Relaxed structures: Mg2Si

Films of Mg2Si with (111) faces were cut to different thicknesses. Each has the bulk's composition, and bare surfaces. The in-plane lattice was held at the bulk's, and all atoms relaxed.

The (111) surface of Mg2Si (Fm-3m), 7.3 Å film, relaxed in PBEsol (VASP):
6
Lattice="4.4723 0 0 -2.2361 3.8731 0 0 0 18.4773" pbc="T T F"
Mg 0 0 6.689
Si 2.236 1.291 7.349
Mg 0 2.582 8.365
Mg 2.236 1.291 10.112
Si 0 2.582 11.129
Mg 0 0 11.788

The (111) surface of Mg2Si (Fm-3m), 11.0 Å film, relaxed in PBEsol (VASP):
9
Lattice="4.4723 0 0 -2.2361 3.8731 0 0 0 22.1289" pbc="T T F"
Mg 0 0 6.686
Si 2.236 1.291 7.354
Mg 0 2.582 8.346
Mg 2.236 1.291 10.136
Si 0 2.582 11.064
Mg 0 0 11.993
Mg 0 2.582 13.783
Si 0 0 14.775
Mg 2.236 1.291 15.443

The (111) surface of Mg2Si (Fm-3m), 14.6 Å film, relaxed in PBEsol (VASP):
12
Lattice="4.4723 0 0 -2.2361 3.8731 0 0 0 25.7804" pbc="T T F"
Mg 0 0 6.685
Si 2.236 1.291 7.355
Mg 0 2.582 8.347
Mg 2.236 1.291 10.136
Si 0 2.582 11.067
Mg 0 0 11.976
Mg 0 2.582 13.805
Si 0 0 14.713
Mg 2.236 1.291 15.645
Mg 0 0 17.434
Si 2.236 1.291 18.426
Mg 0 2.582 19.096

The (111) surface of Mg2Si (Fm-3m), 18.3 Å film, relaxed in PBEsol (VASP):
15
Lattice="4.4723 0 0 -2.2361 3.8731 0 0 0 29.432" pbc="T T F"
Mg 0 0 6.685
Si 2.236 1.291 7.355
Mg 0 2.582 8.347
Mg 2.236 1.291 10.137
Si 0 2.582 11.068
Mg 0 0 11.977
Mg 0 2.582 13.805
Si 0 0 14.716
Mg 2.236 1.291 15.627
Mg 0 0 17.455
Si 2.236 1.291 18.364
Mg 0 2.582 19.295
Mg 2.236 1.291 21.085
Si 0 2.582 22.077
Mg 0 0 22.747
